Relaxed structures: BaSrTi2O6

In BaSrTi2O6, a fraction x of the Ti atoms was replaced by Hf. Every composition used one cell of 10 atoms with 2 of these sites, and the atoms and the lattice relaxed.

BaSrHf2O6 (Amm2), unstable to distortion according to a learned potential, relaxed in PBEsol:
{"group": "Amm2", "cell": {"a": 4.148, "b": 8.197, "c": 8.247}, "sites": [["Ba", "2b", 0.5, 0, 0.502], ["Hf", "4d", 0, 0.2488, 0.2508], ["O", "2a", 0, 0, 0.286], ["O", "2a", 0, 0, 0.7238], ["O", "4d", 0, 0.2133, 0.0027], ["O", "4e", 0.5, 0.247, 0.7554], ["Sr", "2b", 0.5, 0, 0.9906]]}
